Relaxed structures: Pb4SSe3

The amount of In in Pb4SSe3 was varied, by putting it in place of one Pb atom (site 3 of 3) in cells of 32, 16 and 8 atoms. In each cell the atoms and the lattice relaxed.

Pb4SSe3 (Pmm2), relaxed in r2SCAN+rVV10+SOC:
{"group": "Pmm2", "cell": {"a": 4.29, "b": 8.582, "c": 6.129}, "sites": [["Pb", "1a", 0, 0, 0.2284], ["Pb", "1b", 0, 0.5, 0.2399], ["Pb", "2h", 0.5, 0.2429, 0.7417], ["S", "1a", 0, 0, 0.7672], ["Se", "1b", 0, 0.5, 0.7597], ["Se", "2h", 0.5, 0.2495, 0.2608]]}

In substituting for Pb (site 3 of 3) in Pb4SSe3 (Pmm2), 6.25% In, relaxed in r2SCAN+rVV10:
{"group": "Fmm2", "cell": {"a": 17.18, "b": 17.183, "c": 12.148}, "sites": [["In", "4a", 0, 0, 0.6242], ["Pb", "4a", 0, 0, 0.1241], ["Pb", "8b", 0.25, 0.25, 0.1213], ["Pb", "8c", 0, 0.2496, 0.6221], ["Pb", "8d", 0.2496, 0, 0.6245], ["Pb", "16e", 0.1249, 0.1287, 0.3751], ["Pb", "16e", 0.125, 0.1287, 0.8742], ["S", "8b", 0.25, 0.25, 0.3789], ["S", "8c", 0, 0.25, 0.3777], ["Se", "4a", 0, 0, 0.3824], ["Se", "4a", 0, 0, 0.8686], ["Se", "8d", 0.25, 0, 0.8755], ["Se", "16e", 0.1221, 0.1224, 0.6254], ["Se", "16e", 0.125, 0.1254, 0.1255]]}

In substituting for Pb (site 3 of 3) in Pb4SSe3 (Pmm2), 6.25% In, relaxed in r2SCAN+rVV10+SOC:
{"group": "Fmm2", "cell": {"a": 17.142, "b": 17.144, "c": 12.122}, "sites": [["In", "4a", 0, 0, 0.6238], ["Pb", "4a", 0, 0, 0.1232], ["Pb", "8b", 0.25, 0.25, 0.1195], ["Pb", "8c", 0, 0.2497, 0.6213], ["Pb", "8d", 0.2497, 0, 0.6241], ["Pb", "16e", 0.1249, 0.1288, 0.3746], ["Pb", "16e", 0.125, 0.1288, 0.8739], ["S", "8b", 0.25, 0.25, 0.3804], ["S", "8c", 0, 0.25, 0.3784], ["Se", "4a", 0, 0, 0.3839], ["Se", "4a", 0, 0, 0.8677], ["Se", "8d", 0.25, 0, 0.876], ["Se", "16e", 0.1215, 0.1218, 0.6259], ["Se", "16e", 0.125, 0.1255, 0.126]]}

In substituting for Pb (site 3 of 3) in Pb4SSe3 (Pmm2), 12.5% In, relaxed in r2SCAN+rVV10:
16
Lattice="-4.2773 0 6.0454 4.2773 0 6.0454 0 8.5733 0" pbc="T T T"
Pb 0 0 1.532
In 0 4.287 1.515
Se 0 4.287 4.446
S 0 0 4.525
Pb -2.139 2.08 4.536
Pb 2.139 2.08 4.536
Pb -2.139 6.493 4.536
Pb 2.139 6.493 4.536
Pb 0 0 7.574
Se -2.182 2.189 7.555
Se 2.182 2.189 7.555
Pb 0 4.287 7.561
Se -2.182 6.385 7.555
Se 2.182 6.385 7.555
S 0 0 10.546
Se 0 4.287 10.663

In substituting for Pb (site 3 of 3) in Pb4SSe3 (Pmm2), 12.5% In, relaxed in rVV10:
16
Lattice="-4.3533 0 6.15 4.3533 0 6.15 0 8.7214 0" pbc="T T T"
Pb 0 0 1.538
In 0 4.361 1.537
Se 0 4.361 4.546
S 0 0 4.621
Pb -2.177 2.111 4.612
Pb 2.177 2.111 4.612
Pb -2.177 6.611 4.612
Pb 2.177 6.611 4.612
Pb 0 0 7.688
Se -2.208 2.211 7.688
Se 2.208 2.211 7.688
Pb 0 4.361 7.687
Se -2.208 6.511 7.688
Se 2.208 6.511 7.688
S 0 0 10.753
Se 0 4.361 10.83

In substituting for Pb (site 3 of 3) in Pb4SSe3 (Pmm2), 12.5% In, relaxed in r2SCAN+rVV10+SOC:
16
Lattice="-4.2662 0 6.0398 4.2662 0 6.0398 0 8.5356 0" pbc="T T T"
In 0 4.268 1.521
Pb 0 0 1.552
Se 0 4.268 4.404
S 0 0 4.503
Pb -2.133 2.07 4.535
Pb 2.133 2.07 4.535
Pb -2.133 6.466 4.535
Pb 2.133 6.466 4.535
Se -2.201 2.211 7.543
Se 2.201 2.211 7.543
Se -2.201 6.325 7.543
Se 2.201 6.325 7.543
Pb 0 0 7.584
Pb 0 4.268 7.57
S 0 0 10.506
Se 0 4.268 10.686

In substituting for Pb (site 3 of 3) in Pb4SSe3 (Pmm2), 25% In, relaxed in r2SCAN+rVV10:
8
Lattice="-4.2351 0 0 0 0 -6.0303 0 -8.5401 0" pbc="T T T"
Se -2.118 -6.319 -4.523
In 0 -4.27 -4.523
Se -2.118 -2.221 -4.523
Pb 0 0 -4.523
Pb -2.118 -6.466 -1.508
Se 0 -4.27 -1.508
Pb -2.118 -2.074 -1.508
S 0 0 -1.508

In substituting for Pb (site 3 of 3) in Pb4SSe3 (Pmm2), 25% In, relaxed in rVV10:
8
Lattice="-4.3223 0 0 0 0 -6.1412 0 -8.6775 0" pbc="T T T"
Se -2.161 -6.442 -4.606
In 0 -4.339 -4.606
Se -2.161 -2.236 -4.606
Pb 0 0 -4.606
Pb -2.161 -6.577 -1.535
Se 0 -4.339 -1.535
Pb -2.161 -2.101 -1.535
S 0 0 -1.535

In substituting for Pb (site 3 of 3) in Pb4SSe3 (Pmm2), 25% In, relaxed in r2SCAN+rVV10+SOC:
8
Lattice="-4.2193 0 0 0 0 -6.0236 0 -8.5235 0" pbc="T T T"
Se -2.11 -6.291 -4.518
In 0 -4.262 -4.518
Se -2.11 -2.233 -4.518
Pb 0 0 -4.518
Pb -2.11 -6.456 -1.506
Se 0 -4.262 -1.506
Pb -2.11 -2.067 -1.506
S 0 0 -1.506
